Computed properties of Hf5S9Se (P3m1)

This crystal was modelled from Sn5S9Se (P3m1; itself made from SnS2 by substitution) by replacing Sn by Hf.

How was it computed?
Structure relaxed by PBE+D3(BJ) in the program VASP. Also run on that structure: the hybrid HSE06@PBE (GPAW). Relaxed separately: the machine-learned potential MACE-MPA-0+D3(BJ).

Computing times, on virtual CPUs of a shared server
Method | k-points | One run
PBE+D3(BJ) (VASP) | 8×8×1 | not given
HSE06@PBE (GPAW) | 4×4×1 | 3 min on 4 CPUs
MACE-MPA-0+D3(BJ) | n/a | under 1 s on 1 CPU
One run is the wall time to compute the 15-atom cell from scratch, at fixed geometry with those k-points, plus any analysis of its bands, orbitals and charges, which differs between methods.

The formation energy's elemental references include the S8 molecule.

Where are the atoms?
The crystal is trigonal (P3m1). Its primitive cell in POSCAR format:
Hf5S9Se
1.0
3.6104 0 0
-1.8052 3.1267 0
0 0 28.944
S Se Hf
9 1 5
Direct
0.3333 0.6667 0.0511
0.6667 0.3333 0.1496
0.3333 0.6667 0.2497
0.6667 0.3333 0.3482
0.3333 0.6667 0.4483
0.6667 0.3333 0.5467
0.6667 0.3333 0.7525
0.3333 0.6667 0.8526
0.6667 0.3333 0.9511
0.3333 0.6667 0.6528
0 0 0.0011
0 0 0.1997
0 0 0.3982
0 0 0.5958
0 0 0.8026

What is known of its stability?
At 0 K, MACE-MPA-0+D3(BJ) finds no imaginary vibration in a supercell of 60 atoms.

What does the calculation predict?
Property | PBE+D3(BJ) | HSE06@PBE | MACE-MPA-0+D3(BJ)
Band gap (eV) | 0.41 | 1.21 | n/a
Formation energy (eV/atom) | −1.660 | n/a | −1.669
Volume per atom (Å³) | 21.78 | n/a | 21.80
Bulk modulus (GPa) | n/a | n/a | 43

In PBE+D3(BJ) the gap is indirect; the valence edge is mainly Se p and S p; the conduction edge is mainly Hf d.